Relaxed structures: TaNiAl2

In TaNiAl2, every Ni atom was replaced by Co, Cu or Ir. Each began in the structure of TaNiAl2, and the atoms and the lattice relaxed within its symmetry.

TaIrAl2 (I-4m2), held on the lattice of TaNiAl2, relaxed in PBEsol (Quantum ESPRESSO):
{"group": "I-4m2", "cell": {"a": 3.773, "c": 8.068}, "sites": [["Al", "2b", 0, 0, 0.5], ["Al", "2c", 0, 0.5, 0.25], ["Ir", "2d", 0, 0.5, 0.75], ["Ta", "2a", 0, 0, 0]]}
